Relaxed structures: HfZrS2Se2

In HfZrS2Se2, every Zr atom was replaced by Ti, Sn or Ta. Each began in the structure of HfZrS2Se2, and the atoms and the lattice relaxed within its symmetry.

HfTiS2Se2 (P3m1), relaxed in PBE+D3(BJ) (GPAW):
{"group": "P3m1", "cell": {"a": 3.552, "c": 11.632}, "sites": [["Hf", "1a", 0, 0, 0.995], ["S", "1b", "1/3", "2/3", 0.3793], ["S", "1b", "1/3", "2/3", 0.8694], ["Se", "1c", "2/3", "1/3", 0.1394], ["Se", "1c", "2/3", "1/3", 0.6262], ["Ti", "1a", 0, 0, 0.4908]]}

HfTaS2Se2 (P3m1), relaxed in PBE+D3(BJ) (GPAW):
{"group": "P3m1", "cell": {"a": 3.525, "c": 11.85}, "sites": [["Hf", "1a", 0, 0, 0.9947], ["S", "1b", "1/3", "2/3", 0.3722], ["S", "1b", "1/3", "2/3", 0.8696], ["Se", "1c", "2/3", "1/3", 0.137], ["Se", "1c", "2/3", "1/3", 0.6327], ["Ta", "1a", 0, 0, 0.4938]]}

HfTiS2Se2 (P3m1), held on the lattice of HfZrS2Se2, relaxed in PBE+D3(BJ) (GPAW):
{"group": "P3m1", "cell": {"a": 3.675, "c": 11.793}, "sites": [["Hf", "1a", 0, 0, 0.9949], ["S", "1b", "1/3", "2/3", 0.3852], ["S", "1b", "1/3", "2/3", 0.8757], ["Se", "1c", "2/3", "1/3", 0.1337], ["Se", "1c", "2/3", "1/3", 0.6206], ["Ti", "1a", 0, 0, 0.4899]]}
